Relaxed structures: SrMgSeTe

One point defect at a time was put into SrMgSeTe: Mg vacancy; Te vacancy. The perfect cell has 28 atoms. Its lattice was held, and the atoms relaxed.

A neutral Mg vacancy in SrMgSeTe (R3m), 28-atom cell, spin-polarized, relaxed in PBE (VASP):
{"group": "R3", "cell": {"a": 11.468, "c": 21.279}, "sites": [["Mg", "9b", 0.0556, 0.8177, 0.459], ["Mg", "9b", 0.1352, 0.4271, 0.7935], ["Se", "3a", 0, 0, 0.5271], ["Se", "9b", 0.0474, 0.8112, 0.1927], ["Se", "9b", 0.1252, 0.4056, 0.5279], ["Sr", "3a", 0, 0, 0.2778], ["Sr", "9b", 0.0476, 0.8149, 0.9362], ["Sr", "9b", 0.1507, 0.4293, 0.2835], ["Te", "3a", 0, 0, 0.0451], ["Te", "9b", 0.0544, 0.8012, 0.7149], ["Te", "9b", 0.1503, 0.4254, 0.0459]]}

A neutral Te vacancy in SrMgSeTe (R3m), 28-atom cell, relaxed in PBE (VASP):
{"group": "R3", "cell": {"a": 11.468, "c": 21.279}, "sites": [["Mg", "3a", 0, 0, 0.2239], ["Mg", "9b", 0.0527, 0.807, 0.8869], ["Mg", "9b", 0.1855, 0.4789, 0.2054], ["Se", "3a", 0, 0, 0.9554], ["Se", "9b", 0.0457, 0.8163, 0.6218], ["Se", "9b", 0.1563, 0.4306, 0.9586], ["Sr", "3a", 0, 0, 0.7143], ["Sr", "9b", 0.0566, 0.8126, 0.374], ["Sr", "9b", 0.1415, 0.4278, 0.7069], ["Te", "9b", 0.054, 0.8092, 0.143], ["Te", "9b", 0.1391, 0.4212, 0.4801]]}
